Relaxed structures: GaB2P3

The amount of Si in GaB2P3 was varied, by putting it in place of one B atom (site 2 of 2) in cells of 24 and 12 atoms. In each cell the atoms and the lattice relaxed.

GaB2P3 (Cmc21), relaxed in PBEsol+D3 (GPAW):
{"group": "Cmc2_1", "cell": {"a": 3.347, "b": 17.956, "c": 5.61}, "sites": [["B", "4a", 0, 0.1237, 0.5009], ["B", "4a", 0, 0.2264, 0.9977], ["Ga", "4a", 0, 0.4452, 0.5015], ["P", "4a", 0, 0.1273, 0.8506], ["P", "4a", 0, 0.2245, 0.3674], ["P", "4a", 0, 0.4279, 0.9069]]}

Si substituting for B (site 2 of 2) in GaB2P3 (Cmc21), 12.5% Si, relaxed in PBE (VASP):
24
Lattice="3.4508 0.0192 -5.6588 3.4515 0.0121 5.6592 -1.7673 -9.1992 0.0058" pbc="T T T"
P 1.694 -5.087 -3.58
P 3.435 -2.358 -3.642
B 3.427 -4.21 -2.898
Ga 1.73 -0.997 -2.868
B 1.702 -6.924 -2.822
P 1.692 -6.856 -0.839
P 3.424 -4.281 -0.823
P -0.023 -4.142 -0.72
P 1.541 -1.177 -0.554
P 5.318 -1.152 -0.544
Ga -0.035 -8.092 0.02
Ga 3.458 -8.044 0.01
B 1.683 -5.056 -0.019
B 5.17 -5.018 -0.019
B -0.017 -2.284 0.022
Si 3.433 -2.21 -0.008
P 1.709 -5.092 2.075
P 3.433 -2.367 2.19
P -0.02 -7.877 2.313
P 3.432 -7.861 2.306
B 1.707 -6.924 2.834
Ga 1.677 -1.001 2.801
B 3.427 -4.217 2.852
P 1.722 -6.819 4.816

Si substituting for B (site 2 of 2) in GaB2P3 (Cmc21), 25% Si, relaxed in PBE (VASP):
12
Lattice="3.4688 -0.0009 -0.0001 0.0001 0.0057 -5.6411 -1.7369 9.5259 -0.0091" pbc="T T T"
Ga 1.736 1.262 -5.631
Si 1.731 7.178 -5.647
P 0 4.204 -3.589
P 1.729 6.987 -3.433
P 1.736 1.39 -3.334
B 1.732 5.067 -2.859
Ga -0.005 8.506 -2.922
B 0.001 2.358 -2.832
P 0.001 2.465 -0.855
P 1.733 5.043 -0.802
P -0.003 8.476 -0.559
B 0 4.245 -0.029

Si substituting for B (site 2 of 2) in GaB2P3 (Cmc21), 25% Si, relaxed in PBEsol+D3 (GPAW):
12
Lattice="3.4275 -0.001 -0.0001 0.0002 0.0074 -5.5897 -1.7165 9.4648 -0.012" pbc="T T T"
Ga 1.715 1.244 -5.58
P 0 4.179 -3.558
P 1.707 6.928 -3.399
P 1.715 1.389 -3.292
Ga -0.006 8.467 -2.915
B 0.002 2.348 -2.811
B 1.712 5.024 -2.83
P 0.001 2.468 -0.854
P 1.712 5.006 -0.797
P -0.003 8.418 -0.558
B 0 4.229 -0.022
Si 1.71 7.117 -0.009
